Relaxed structures from a DFT study of interstitial Cu in AlSb (F-43m)

They can include metastable forms and reference structures, such as a clean host or a free molecule. Learned potentials proposed many of the starting structures, and made any amorphous part.

A periodic cell (Al27CuSb27, charge +1), relaxed in r2SCAN+rVV10:
55
Lattice="9.2372 0 -9.2372 0 9.2372 -9.2372 9.2372 9.2372 0" pbc="T T T"
Sb 10.816 10.726 -16.957
Sb 16.97 16.876 -16.962
Sb 13.849 13.845 -16.929
Al 6.242 9.217 -15.454
Al 9.241 12.226 -15.456
Al 15.386 12.327 -15.367
Sb 10.714 13.833 -13.862
Sb 13.882 16.985 -13.855
Sb 10.79 7.684 -13.842
Sb 7.714 10.754 -13.844
Sb 13.859 10.773 -13.833
Sb 16.948 13.852 -13.839
Cu 13.089 14.613 -13.055
Al 6.233 6.173 -12.276
Al 9.265 9.226 -12.307
Al 3.076 9.255 -12.294
Al 6.168 12.303 -12.318
Al 12.311 12.272 -12.276
Sb 10.787 4.605 -10.772
Sb 13.853 7.681 -10.773
Sb 16.978 10.729 -10.797
Sb 4.642 10.772 -10.768
Sb 7.697 13.839 -10.771
Sb 10.809 16.905 -10.784
Sb 7.727 7.724 -10.728
Sb 10.762 10.776 -10.734
Sb 13.9 13.839 -10.682
Al 6.25 2.987 -9.211
Al 9.259 6.135 -9.229
Al 3.087 6.171 -9.189
Al 6.165 9.249 -9.203
Al 12.33 9.222 -9.236
Al 3.09 12.302 -9.243
Al 9.23 12.329 -9.204
Al 6.146 15.369 -9.244
Al 9.265 18.43 -9.247
Sb 7.715 4.614 -7.685
Sb 4.648 7.696 -7.669
Sb 10.756 7.72 -7.694
Sb 7.691 10.796 -7.665
Sb 13.87 10.752 -7.691
Sb 10.797 13.844 -7.677
Al 3.106 3.068 -6.15
Al 12.302 6.168 -6.198
Al 0.023 6.139 -6.138
Al 6.169 6.138 -6.137
Al 3.098 9.218 -6.132
Al 9.227 9.248 -6.137
Sb 4.629 4.607 -4.607
Sb 7.698 7.694 -4.613
Sb 10.792 10.778 -4.622
Al 0.02 3.07 -3.078
Al 3.085 6.139 -3.072
Al 9.216 6.165 -3.054
Al 6.152 9.214 -3.07

A periodic cell (Al27CuSb27, charge -1), relaxed in r2SCAN+rVV10:
55
Lattice="9.2372 0 -9.2372 0 9.2372 -9.2372 9.2372 9.2372 0" pbc="T T T"
Sb 13.886 13.865 -16.992
Sb 10.782 10.79 -16.931
Sb 16.941 16.937 -16.939
Al 15.351 12.36 -15.354
Al 12.4 15.307 -15.321
Sb 13.858 10.747 -13.853
Sb 7.71 10.771 -13.852
Sb 16.993 13.858 -13.886
Sb 13.853 17.002 -13.865
Sb 10.771 7.718 -13.847
Cu 13.833 13.791 -13.844
Sb 10.734 13.859 -13.827
Al 15.305 15.299 -12.409
Al 12.315 6.165 -12.315
Al 9.218 9.222 -12.28
Al 6.159 12.308 -12.317
Al 12.346 12.337 -12.343
Sb 10.769 4.635 -10.768
Sb 7.633 7.634 -10.841
Sb 13.844 7.717 -10.771
Sb 4.624 10.769 -10.766
Sb 10.775 10.777 -10.777
Sb 16.931 10.792 -10.784
Sb 7.705 13.846 -10.776
Sb 10.775 16.936 -10.775
Sb 13.824 13.857 -10.723
Al 6.2 9.228 -9.254
Al 9.238 0.01 -9.24
Al 6.153 3.085 -9.227
Al 3.07 6.168 -9.205
Al 9.236 6.203 -9.241
Al 12.278 9.227 -9.219
Al 9.237 12.28 -9.23
Sb 7.71 4.634 -7.709
Sb 4.634 7.719 -7.705
Sb 7.689 10.789 -7.685
Sb 13.854 10.769 -7.709
Sb 10.778 13.848 -7.699
Sb 10.826 7.649 -7.641
Al 6.167 0.019 -6.166
Al 9.23 3.086 -6.152
Al 0.036 6.166 -6.171
Al 6.162 6.163 -6.16
Al 3.081 9.229 -6.159
Al 9.251 9.233 -6.195
Al 12.321 12.308 -6.157
Sb 4.619 4.622 -4.617
Sb 7.706 7.715 -4.628
Sb 10.771 10.771 -4.623
Al 3.075 0.018 -3.075
Al 0.016 3.083 -3.086
Al 9.209 6.165 -3.07
Al 6.161 9.225 -3.077
Al 3.086 3.084 -0.011
Al 6.174 6.169 -0.037

A periodic cell (Al27CuSb27, atomic moments summing to 0.3 μB), relaxed in r2SCAN+rVV10:
55
Lattice="9.2372 0 -9.2372 0 9.2372 -9.2372 9.2372 9.2372 0" pbc="T T T"
Al 9.243 9.233 -18.459
Sb 13.854 13.875 -16.957
Sb 10.802 10.764 -16.931
Sb 16.955 16.914 -16.927
Al 6.189 9.225 -15.399
Al 9.252 12.288 -15.403
Al 12.321 15.386 -15.406
Al 15.308 12.41 -15.284
Sb 10.788 7.7 -13.831
Sb 7.714 10.766 -13.845
Sb 13.835 10.764 -13.813
Sb 10.767 13.844 -13.83
Sb 16.986 13.868 -13.828
Sb 13.863 16.946 -13.846
Cu 13.543 14.111 -13.534
Al 6.177 6.132 -12.308
Al 3.086 9.236 -12.294
Al 9.231 9.218 -12.293
Al 12.277 12.248 -12.26
Al 6.172 12.308 -12.307
Al 9.238 15.402 -12.291
Sb 10.786 4.624 -10.76
Sb 7.681 7.697 -10.751
Sb 13.857 7.703 -10.762
Sb 4.637 10.768 -10.764
Sb 16.951 10.768 -10.778
Sb 7.711 13.848 -10.767
Sb 10.785 16.936 -10.76
Sb 10.726 10.748 -10.705
Sb 13.841 13.838 -10.743
Al 6.186 3.056 -9.228
Al 3.078 6.163 -9.21
Al 9.245 6.162 -9.225
Al 12.32 9.226 -9.208
Al 6.181 9.26 -9.195
Al 3.092 12.308 -9.239
Al 9.206 12.306 -9.178
Al 6.174 15.395 -9.248
Sb 7.713 4.617 -7.689
Sb 4.637 7.697 -7.685
Sb 10.762 7.713 -7.669
Sb 13.873 10.767 -7.686
Sb 10.794 13.846 -7.682
Sb 7.639 10.839 -7.616
Al 9.217 9.268 -6.153
Al 3.1 3.071 -6.143
Al 0.037 6.154 -6.146
Al 6.172 6.152 -6.144
Al 3.091 9.219 -6.142
Sb 4.634 4.616 -4.605
Sb 7.711 7.699 -4.609
Sb 10.795 10.767 -4.61
Al 0.033 3.067 -3.065
Al 3.094 6.152 -3.065
Al 6.165 9.222 -3.067

A periodic cell (Al27CuSb27, charge +1), relaxed in r2SCAN+rVV10:
55
Lattice="9.2372 0 -9.2372 0 9.2372 -9.2372 9.2372 9.2372 0" pbc="T T T"
Sb 10.822 10.692 -16.927
Sb 13.897 13.852 -16.929
Sb 16.967 16.922 -16.942
Al 9.247 12.306 -15.368
Al 12.344 15.388 -15.405
Al 15.415 18.459 -15.426
Sb 10.817 7.687 -13.858
Sb 7.707 10.759 -13.879
Sb 10.817 13.846 -13.859
Sb 16.972 13.864 -13.866
Sb 13.879 16.932 -13.877
Sb 13.923 10.792 -13.837
Al 9.283 9.251 -12.339
Al 6.199 12.318 -12.327
Al 12.345 12.303 -12.313
Al 9.287 15.381 -12.31
Al 15.407 15.384 -12.342
Al 12.333 18.46 -12.341
Sb 10.83 4.619 -10.835
Sb 7.701 7.715 -10.836
Sb 13.922 7.721 -10.751
Sb 4.659 10.746 -10.814
Sb 10.803 10.775 -10.778
Sb 16.988 10.784 -10.78
Sb 7.737 13.848 -10.785
Sb 13.876 13.858 -10.79
Sb 10.822 16.928 -10.779
Al 9.243 6.232 -9.288
Al 3.183 12.273 -9.251
Al 15.395 12.286 -9.279
Al 9.252 18.442 -9.262
Al 3.11 6.148 -9.235
Al 6.196 9.235 -9.241
Al 12.343 9.243 -9.24
Al 9.27 12.315 -9.241
Al 6.202 15.377 -9.242
Cu 10.094 3.876 -8.448
Sb 7.658 4.633 -7.736
Sb 4.666 7.687 -7.708
Sb 10.806 7.705 -7.706
Sb 7.728 10.779 -7.709
Sb 13.879 10.78 -7.702
Sb 10.81 13.853 -7.706
Al 3.119 3.095 -6.165
Al 0.04 6.152 -6.17
Al 9.276 9.254 -6.173
Al 6.21 12.314 -6.161
Al 6.204 6.212 -6.106
Al 3.189 9.21 -6.1
Sb 4.662 4.626 -4.62
Sb 7.777 7.714 -4.601
Sb 10.819 10.788 -4.632
Al 3.174 6.209 -3.075
Al 6.217 9.237 -3.075
Al 9.264 12.304 -3.111

A periodic cell (Al27CuSb27, charge +1), relaxed in r2SCAN+rVV10:
55
Lattice="9.2372 0 -9.2372 0 9.2372 -9.2372 9.2372 9.2372 0" pbc="T T T"
Sb 10.778 10.764 -16.959
Sb 13.87 13.841 -16.952
Sb 16.933 16.924 -16.964
Al 9.252 12.3 -15.422
Al 15.388 12.379 -15.32
Al 12.416 15.358 -15.315
Sb 10.785 7.686 -13.895
Sb 7.693 10.778 -13.893
Sb 13.857 10.767 -13.86
Sb 10.772 13.846 -13.864
Sb 16.979 13.879 -13.831
Sb 13.901 16.963 -13.827
Al 9.24 9.225 -12.379
Al 6.197 6.175 -12.294
Al 12.401 12.393 -12.336
Sb 10.79 10.8 -10.863
Sb 10.798 4.593 -10.809
Sb 7.751 7.728 -10.756
Sb 13.846 7.665 -10.82
Sb 4.606 10.776 -10.807
Sb 16.939 10.756 -10.799
Sb 7.667 13.842 -10.824
Sb 10.765 16.923 -10.8
Sb 13.898 13.884 -10.744
Al 9.242 6.097 -9.27
Al 6.115 9.212 -9.274
Al 12.337 9.209 -9.275
Al 9.201 12.325 -9.267
Al 3.083 12.3 -9.246
Al 15.41 12.279 -9.248
Al 12.292 15.391 -9.249
Cu 9.78 9.728 -8.693
Sb 7.702 4.594 -7.718
Sb 10.813 7.586 -7.691
Sb 4.604 7.685 -7.715
Sb 7.614 10.783 -7.704
Sb 13.846 10.754 -7.726
Sb 10.761 13.832 -7.726
Al 6.146 6.13 -6.201
Al 3.08 9.239 -6.181
Al 9.226 9.202 -6.164
Al 15.406 9.228 -6.193
Al 12.303 12.292 -6.197
Al 9.239 15.39 -6.194
Sb 4.605 4.598 -4.665
Sb 7.672 7.667 -4.652
Sb 10.771 10.756 -4.657
Al 6.138 3.06 -3.123
Al 3.074 6.134 -3.126
Al 9.228 6.152 -3.099
Al 6.162 9.22 -3.094
Al 12.297 9.23 -3.091
Al 9.253 12.281 -3.091
Al 6.158 6.148 -0.022
Al 9.239 9.223 -0.019

A periodic cell (Al27CuSb27, atomic moments summing to 0.4 μB), relaxed in r2SCAN+rVV10:
55
Lattice="9.2372 0 -9.2372 0 9.2372 -9.2372 9.2372 9.2372 0" pbc="T T T"
Sb 13.873 13.858 -16.953
Sb 10.777 10.783 -16.938
Sb 16.939 16.938 -16.938
Al 12.313 9.242 -15.4
Al 12.35 15.368 -15.371
Sb 10.779 7.708 -13.853
Sb 7.704 10.782 -13.853
Sb 13.854 10.785 -13.851
Sb 16.955 13.855 -13.873
Sb 13.855 16.974 -13.862
Cu 13.83 13.782 -13.844
Sb 10.771 13.853 -13.842
Al 15.356 15.359 -12.36
Al 9.222 9.222 -12.312
Al 12.294 12.293 -12.292
Sb 10.777 4.629 -10.775
Sb 7.669 7.669 -10.803
Sb 13.854 7.708 -10.778
Sb 10.75 10.75 -10.753
Sb 4.625 10.781 -10.773
Sb 16.939 10.784 -10.777
Sb 7.705 13.857 -10.778
Sb 13.839 13.851 -10.764
Sb 10.778 16.939 -10.776
Al 6.164 3.078 -9.233
Al 3.073 6.167 -9.226
Al 9.234 6.168 -9.241
Al 6.165 9.227 -9.249
Al 12.312 9.226 -9.224
Al 9.233 12.308 -9.23
Sb 7.7 4.629 -7.698
Sb 4.623 7.708 -7.697
Sb 10.792 7.677 -7.681
Sb 7.707 10.76 -7.706
Sb 13.855 10.781 -7.704
Sb 10.779 13.855 -7.7
Al 6.171 0.017 -6.17
Al 3.082 3.08 -6.158
Al 9.237 3.078 -6.162
Al 0.018 6.166 -6.168
Al 6.158 6.162 -6.155
Al 9.248 9.229 -6.164
Al 6.165 12.312 -6.165
Sb 4.62 4.621 -4.619
Sb 7.7 7.706 -4.62
Sb 10.775 10.78 -4.623
Al 3.073 0.016 -3.072
Al 0.008 3.078 -3.077
Al 6.161 3.082 -3.079
Al 3.083 6.161 -3.081
Al 9.232 6.166 -3.073
Al 6.166 9.239 -3.074
Al 0.002 0.001 -0.002
Al 3.078 3.078 -0.005
Al 6.171 6.167 -0.016

A periodic cell (Al27CuSb27, atomic moments summing to 0.4 μB), relaxed in r2SCAN+rVV10:
55
Lattice="9.2372 0 -9.2372 0 9.2372 -9.2372 9.2372 9.2372 0" pbc="T T T"
Al 15.408 15.399 -18.463
Al 9.197 9.231 -18.415
Sb 10.791 10.788 -16.946
Sb 13.861 13.872 -16.924
Sb 16.903 16.942 -16.877
Al 12.324 9.252 -15.395
Al 15.398 12.326 -15.38
Sb 10.781 7.714 -13.861
Sb 7.748 10.796 -13.881
Sb 13.859 10.785 -13.846
Sb 10.781 13.877 -13.844
Sb 16.939 13.866 -13.839
Sb 13.821 16.955 -13.803
Al 9.245 3.095 -12.293
Al 6.167 6.172 -12.296
Al 12.322 6.198 -12.308
Al 15.401 9.248 -12.306
Al 9.264 9.257 -12.315
Al 12.324 12.33 -12.31
Al 9.196 15.362 -12.303
Al 12.203 18.378 -12.187
Sb 10.787 4.65 -10.777
Sb 7.712 7.728 -10.781
Sb 13.87 7.711 -10.759
Sb 4.585 10.773 -10.788
Sb 10.779 10.807 -10.764
Sb 16.952 10.782 -10.77
Sb 7.649 13.813 -10.784
Sb 13.853 13.878 -10.767
Sb 10.686 16.849 -10.666
Al 6.184 3.104 -9.256
Al 12.316 3.106 -9.236
Al 3.077 6.12 -9.173
Al 9.247 6.186 -9.239
Al 6.165 9.253 -9.247
Al 12.322 9.256 -9.241
Al 9.239 12.339 -9.219
Sb 7.713 4.644 -7.704
Sb 4.623 7.719 -7.707
Sb 10.791 7.718 -7.696
Sb 7.699 10.792 -7.689
Sb 13.884 10.796 -7.732
Sb 10.8 13.809 -7.624
Al 9.273 3.106 -6.18
Al 6.182 6.198 -6.172
Al 12.316 6.173 -6.151
Al 9.248 9.244 -6.157
Al 6.116 0.051 -6.105
Al 3.162 3.024 -6.094
Al 0.005 6.154 -6.148
Sb 4.637 4.686 -4.622
Sb 7.713 7.716 -4.605
Sb 10.787 10.754 -4.57
Cu 4.42 1.375 -4.393
Al 6.134 3.038 -3.154

A periodic cell (Al27CuSb27, charge -1), relaxed in r2SCAN+rVV10:
55
Lattice="9.2372 0 -9.2372 0 9.2372 -9.2372 9.2372 9.2372 0" pbc="T T T"
Sb 16.812 16.971 -17.063
Sb 10.742 10.809 -16.98
Sb 13.827 13.945 -17.008
Al 18.389 15.42 -15.487
Al 12.262 9.266 -15.422
Al 15.328 12.344 -15.432
Sb 10.714 7.697 -13.932
Sb 7.66 10.807 -13.901
Sb 13.807 10.794 -13.881
Sb 10.744 13.892 -13.901
Sb 16.883 13.883 -13.859
Sb 13.831 16.968 -13.872
Al 9.222 9.266 -12.384
Al 12.286 12.342 -12.362
Al 9.211 3.119 -12.332
Al 12.305 6.253 -12.339
Al 15.326 9.256 -12.329
Al 15.369 15.424 -12.322
Sb 10.774 4.668 -10.819
Sb 7.69 7.741 -10.815
Sb 13.871 7.705 -10.774
Sb 4.604 10.813 -10.8
Sb 10.766 10.795 -10.84
Sb 16.912 10.796 -10.819
Sb 7.636 13.944 -10.825
Sb 13.836 13.874 -10.807
Sb 10.768 16.969 -10.808
Al 12.303 3.118 -9.26
Al 9.23 6.194 -9.27
Cu 15.308 6.243 -9.345
Al 6.142 9.257 -9.266
Al 12.315 9.255 -9.321
Al 18.44 9.252 -9.268
Al 9.211 12.343 -9.32
Al 15.375 12.327 -9.268
Al 12.321 15.424 -9.275
Al 7.445 14.069 -7.971
Sb 10.78 13.884 -7.762
Sb 7.669 4.658 -7.74
Sb 4.592 7.74 -7.719
Sb 10.769 7.746 -7.737
Sb 7.678 10.798 -7.729
Sb 13.822 10.796 -7.733
Al 9.204 3.108 -6.2
Al 6.137 6.193 -6.18
Al 12.294 6.194 -6.187
Al 9.218 9.256 -6.188
Al 15.367 9.252 -6.2
Al 12.31 12.358 -6.198
Sb 10.75 10.826 -4.657
Sb 4.586 4.669 -4.634
Sb 7.668 7.744 -4.639
Al 6.141 3.117 -3.104
Al 9.222 6.196 -3.115
Al 12.292 9.286 -3.11

A periodic cell (Al64CuSb64, charge +1), relaxed in r2SCAN+rVV10:
129
Lattice="-12.3163 0 12.3163 0 12.3163 12.3163 -12.3163 12.3163 0" pbc="T T T"
Al -3.064 3.06 0.003
Al -6.081 6.084 0.014
Al -9.251 9.261 0.041
Al -6.142 3.065 3.079
Al -3.068 6.144 3.075
Al -9.223 6.156 3.08
Al -12.315 9.244 3.089
Al -6.149 9.228 3.078
Al -15.379 12.314 3.066
Al -9.24 12.321 3.09
Al -12.317 15.377 3.065
Sb -4.609 4.609 4.614
Sb -7.687 7.695 4.618
Sb -10.772 10.777 4.626
Sb -13.846 13.844 4.616
Al -0.008 6.082 6.088
Al -18.4 12.314 6.09
Al -15.388 15.383 6.147
Al -9.223 3.076 6.154
Al -12.304 6.156 6.157
Al -6.148 6.15 6.15
Al -15.375 9.232 6.166
Al -9.229 9.235 6.158
Al -3.074 9.227 6.152
Al -12.309 12.315 6.164
Al -9.228 15.383 6.166
Sb -7.685 4.613 7.692
Sb -10.768 7.696 7.697
Sb -4.613 7.691 7.691
Sb -13.848 10.777 7.704
Sb -7.689 10.774 7.696
Sb -16.925 13.842 7.695
Sb -10.772 13.855 7.704
Sb -13.846 16.92 7.695
Al -12.318 3.086 9.241
Al -15.377 6.164 9.233
Al -9.229 6.153 9.231
Al -3.075 6.152 9.227
Al -12.306 9.236 9.238
Al -6.153 9.231 9.234
Al -15.381 12.317 9.241
Al -9.231 12.312 9.236
Al -3.088 12.32 9.243
Al -18.466 15.39 9.229
Al -12.309 15.39 9.242
Al -6.163 15.382 9.237
Al -9.255 0.034 9.257
Al -18.418 9.258 9.263
Al -0.036 9.26 9.257
Al -9.254 18.431 9.261
Sb -10.772 4.622 10.773
Sb -13.848 7.701 10.778
Sb -7.692 7.692 10.772
Sb -16.926 10.807 10.808
Sb -10.769 10.776 10.777
Sb -4.625 10.776 10.777
Sb -20.008 13.869 10.782
Sb -13.85 13.859 10.786
Sb -7.703 13.855 10.78
Sb -16.927 16.928 10.769
Sb -10.802 16.941 10.808
Sb -13.871 20.012 10.781
Al -9.24 3.085 12.318
Al -12.313 6.156 12.312
Al -15.383 9.238 12.318
Al -9.232 9.232 12.311
Al -3.087 9.242 12.32
Al -18.482 12.337 12.337
Al -12.307 12.316 12.316
Al -6.164 12.313 12.315
Al -15.393 15.399 12.323
Al -9.235 15.394 12.319
Al -18.469 18.468 12.307
Al -12.334 18.493 12.339
Sb -13.847 4.611 13.848
Sb -10.776 7.698 13.849
Sb -23.088 13.847 13.848
Sb -4.614 13.843 13.849
Sb -13.847 23.087 13.849
Sb -16.92 7.693 13.851
Sb -20.005 10.786 13.876
Sb -13.854 10.787 13.857
Sb -7.702 10.774 13.855
Sb -16.934 13.868 13.869
Sb -10.779 13.862 13.859
Sb -20.007 16.934 13.851
Sb -13.865 16.941 13.869
Sb -7.687 16.924 13.856
Sb -16.937 20.009 13.851
Sb -10.777 20.014 13.874
Al -9.233 6.159 15.377
Al -12.314 9.238 15.384
Al -6.165 9.229 15.381
Al -15.395 12.323 15.399
Al -9.239 12.316 15.388
Al -18.476 15.406 15.406
Al -12.317 15.402 15.4
Al -15.402 18.483 15.406
Sb -13.841 7.693 16.926
Sb -16.927 10.77 16.93
Sb -10.807 10.806 16.932
Sb -7.69 13.839 16.931
Sb -20.007 13.853 16.939
Sb -13.864 13.87 16.938
Sb -23.061 16.9 16.903
Sb -10.764 16.933 16.933
Sb -16.945 16.95 16.948
Sb -20.022 20.014 16.931
Sb -13.847 20.011 16.939
Sb -16.9 23.055 16.903
Al -9.261 9.257 18.422
Al -18.467 12.309 18.472
Al -12.336 12.337 18.488
Al -15.404 15.406 18.48
Al -18.484 18.486 18.486
Sb -13.872 10.783 20.011
Sb -16.936 13.855 20.013
Sb -10.778 13.871 20.011
Sb -20.015 16.936 20.023
Sb -13.85 16.938 20.009
Sb -23.17 20.005 20.001
Sb -16.929 20.018 20.019
Sb -20.004 23.16 20.006
Cu -20.8 20.788 20.805
Sb -13.846 13.847 23.09
Sb -16.898 16.903 23.064
Sb -23.083 23.084 23.087
Sb -19.995 20.007 23.174
Al -24.627 24.626 24.629

A periodic cell (Al64CuSb64, charge -1), relaxed in r2SCAN+rVV10:
129
Lattice="-12.3163 0 12.3163 0 12.3163 12.3163 -12.3163 12.3163 0" pbc="T T T"
Al -3.083 0.006 3.083
Al -6.153 3.078 3.084
Al -9.23 6.161 3.081
Al -12.314 9.244 3.084
Al -9.231 12.301 3.086
Sb -4.615 4.628 4.619
Sb -7.693 7.706 4.621
Sb -10.777 10.776 4.627
Sb -13.857 13.86 4.618
Al -9.231 3.079 6.161
Al -3.078 3.084 6.159
Al -12.309 6.161 6.16
Al -6.153 6.167 6.162
Al -9.235 9.238 6.167
Al -12.326 12.316 6.161
Al -6.151 12.302 6.166
Sb -7.697 4.63 7.699
Sb -10.771 7.695 7.706
Sb -4.616 7.712 7.7
Sb -13.87 10.771 7.684
Sb -7.697 10.778 7.708
Sb -10.786 13.85 7.698
Sb -16.942 13.856 7.689
Sb -13.854 16.943 7.698
Al -9.237 0.006 9.232
Al -12.311 3.096 9.244
Al -6.159 3.083 9.235
Al -3.078 6.165 9.237
Al -12.328 9.239 9.229
Al -15.404 12.312 9.229
Al -9.25 12.317 9.237
Al -12.322 15.391 9.233
Al -9.231 6.161 9.257
Al -6.162 9.24 9.25
Al -6.158 15.393 9.257
Al -9.239 18.469 9.262
Sb -10.782 4.628 10.793
Sb -13.87 7.697 10.759
Sb -7.697 7.709 10.796
Sb -16.947 10.771 10.763
Sb -10.786 10.778 10.763
Sb -4.615 10.786 10.78
Sb -7.702 13.848 10.78
Sb -20.017 13.86 10.774
Sb -13.864 13.855 10.768
Sb -16.935 16.942 10.774
Sb -10.787 16.927 10.785
Sb -13.853 20.02 10.78
Al -12.314 0.012 12.32
Al -15.386 3.095 12.322
Al -18.469 6.161 12.32
Al -12.309 6.207 12.324
Al -21.549 9.243 12.317
Al -15.401 9.237 12.303
Al -9.287 9.223 12.328
Al -3.075 9.245 12.321
Al -18.473 12.316 12.305
Al -12.323 12.314 12.308
Al -6.167 12.312 12.324
Al -21.553 15.397 12.322
Al -15.4 15.391 12.308
Al -9.238 15.39 12.321
Al -18.47 18.476 12.326
Al -12.313 18.479 12.32
Sb -13.868 10.779 13.844
Sb -7.702 10.758 13.846
Sb -16.935 13.85 13.843
Sb -4.617 13.862 13.849
Sb -13.848 16.926 13.846
Sb -20.076 16.996 13.837
Sb -13.838 4.627 13.851
Sb -16.926 7.696 13.861
Sb -10.761 7.675 13.869
Sb -20.006 10.775 13.855
Sb -10.777 13.846 13.856
Sb -23.083 13.851 13.865
Sb -7.692 16.933 13.857
Sb -16.918 20.01 13.86
Sb -10.77 20.022 13.862
Sb -13.852 23.103 13.86
Cu -9.312 6.236 15.314
Al -12.304 9.223 15.343
Al -15.375 6.161 15.4
Al -18.464 9.24 15.396
Al -15.396 12.318 15.38
Al -9.239 12.295 15.393
Al -24.625 15.397 15.398
Al -18.491 15.411 15.364
Al -12.311 15.391 15.394
Al -15.371 18.469 15.395
Al -18.48 21.538 15.393
Al -20.257 17.157 16.688
Sb -13.836 7.71 16.933
Sb -16.924 10.78 16.934
Sb -10.787 10.759 16.929
Sb -20.008 13.83 16.94
Sb -13.852 13.848 16.928
Sb -7.704 13.85 16.928
Sb -16.902 16.927 16.928
Sb -10.77 16.934 16.935
Sb -23.107 16.997 16.871
Sb -20.089 20.024 16.861
Sb -13.849 20.019 16.938
Sb -16.941 23.089 16.924
Al -18.52 18.472 18.431
Al -15.383 9.24 18.47
Al -12.309 12.312 18.466
Al -6.164 12.309 18.468
Al -21.583 15.412 18.458
Al -15.375 15.394 18.473
Al -24.62 18.477 18.476
Al -21.558 21.539 18.469
Al -15.412 21.546 18.472
Sb -13.853 10.786 20.017
Sb -16.935 13.865 20.013
Sb -10.784 13.863 20.013
Sb -20.02 16.927 20.049
Sb -13.852 16.942 20.016
Sb -23.09 20.011 20.032
Sb -16.955 20.001 19.996
Sb -20.026 23.091 20.008
Al -15.408 18.484 21.539
Al -18.478 21.548 21.537
Al -12.313 9.246 21.558
Al -15.395 12.329 21.555
Sb -13.852 13.868 23.095
Sb -16.93 16.94 23.095
Sb -20.01 20.019 23.099
Sb -23.089 23.104 23.098

A periodic cell (Al64CuSb64, atomic moments summing to 0.3 μB), relaxed in r2SCAN+rVV10:
129
Lattice="-12.3163 0 12.3163 0 12.3163 12.3163 -12.3163 12.3163 0" pbc="T T T"
Al -3.081 3.083 0.006
Al -9.252 9.248 0.012
Al -3.079 0.011 3.077
Al -6.169 3.083 3.086
Al -0.007 3.085 3.078
Al -9.244 6.163 3.086
Al -3.089 6.162 3.085
Al -12.32 9.248 3.082
Al -6.167 9.238 3.083
Al -9.246 12.324 3.085
Sb -4.63 4.623 4.625
Sb -7.707 7.704 4.626
Sb -10.784 10.786 4.626
Sb -13.862 13.866 4.622
Al -6.14 0.004 6.139
Al -0.009 6.136 6.141
Al -9.242 3.082 6.167
Al -3.089 3.082 6.162
Al -12.322 6.164 6.162
Al -6.167 6.163 6.165
Al -15.377 9.249 6.157
Al -9.246 9.244 6.165
Al -3.085 9.239 6.165
Al -12.325 12.326 6.164
Al -6.166 12.319 6.163
Al -9.25 15.384 6.162
Sb -7.706 4.624 7.707
Sb -10.787 7.705 7.705
Sb -4.628 7.704 7.704
Sb -13.861 10.791 7.708
Sb -7.707 10.785 7.706
Sb -16.941 13.856 7.703
Sb -10.791 13.861 7.709
Sb -13.866 16.936 7.703
Al -9.245 0.015 9.245
Al -12.324 3.09 9.239
Al -6.165 3.081 9.241
Al -15.378 6.159 9.248
Al -9.246 6.165 9.245
Al -3.086 6.165 9.241
Al -18.459 9.233 9.235
Al -12.325 9.246 9.246
Al -6.167 9.244 9.244
Al -9.247 12.323 9.246
Al -3.088 12.326 9.242
Al -12.337 15.392 9.248
Al -6.165 15.385 9.248
Al -0.011 9.249 9.25
Al -15.408 12.318 9.25
Al -9.27 18.426 9.268
Sb -10.786 4.626 10.784
Sb -13.861 7.709 10.791
Sb -7.708 7.706 10.785
Sb -16.948 10.788 10.797
Sb -10.786 10.785 10.787
Sb -4.629 10.788 10.781
Sb -20.02 13.863 10.787
Sb -13.872 13.857 10.79
Sb -7.71 13.861 10.789
Sb -16.941 16.939 10.779
Sb -10.822 16.923 10.819
Sb -13.866 20.022 10.784
Al -12.319 0.012 12.318
Al -9.239 3.091 12.322
Al -12.324 6.166 12.324
Al -6.16 6.168 12.317
Al -15.406 9.244 12.326
Al -9.247 9.246 12.325
Al -3.085 9.251 12.318
Al -18.484 12.329 12.335
Al -12.329 12.319 12.328
Al -6.166 12.326 12.323
Al -15.409 15.4 12.33
Al -9.252 15.391 12.334
Al -12.349 18.483 12.346
Al -6.146 18.453 12.323
Sb -13.864 4.628 13.862
Sb -16.946 7.698 13.858
Sb -10.791 7.708 13.861
Sb -20.025 10.782 13.865
Sb -13.87 10.782 13.867
Sb -7.709 10.791 13.86
Sb -23.096 13.866 13.858
Sb -16.951 13.87 13.877
Sb -10.793 13.857 13.871
Sb -4.627 13.867 13.861
Sb -20.009 16.943 13.856
Sb -13.885 16.943 13.883
Sb -7.709 16.936 13.861
Sb -16.931 20.02 13.855
Sb -10.786 20.019 13.864
Sb -13.857 23.104 13.855
Al -9.246 6.16 15.377
Al -12.33 9.245 15.402
Al -6.157 9.249 15.376
Al -15.407 12.324 15.406
Al -9.251 12.319 15.406
Al -18.475 15.422 15.425
Al -12.332 15.401 15.408
Al -15.432 18.472 15.432
Sb -13.863 7.699 16.941
Sb -16.944 10.776 16.942
Sb -10.804 10.794 16.943
Sb -20.021 13.859 16.941
Sb -13.88 13.872 16.948
Sb -7.706 13.856 16.942
Sb -23.086 16.931 16.927
Sb -10.782 16.937 16.942
Sb -20.031 20.034 16.896
Sb -13.856 20.02 16.932
Sb -16.925 23.089 16.924
Sb -17.006 16.994 17.001
Al -9.243 9.24 18.451
Al -12.339 12.333 18.485
Al -15.431 15.422 18.47
Al -18.57 18.572 18.569
Sb -13.867 10.782 20.024
Sb -16.945 13.861 20.017
Sb -10.787 13.863 20.02
Sb -20.04 16.909 20.037
Sb -13.865 16.937 20.01
Sb -23.122 20.007 20.019
Sb -16.895 20.031 20.03
Sb -20.015 23.12 20.011
Cu -20.331 20.284 20.321
Sb -13.86 13.864 23.095
Sb -16.931 16.93 23.086
Sb -20.024 20.006 23.12
Sb -23.096 23.104 23.096
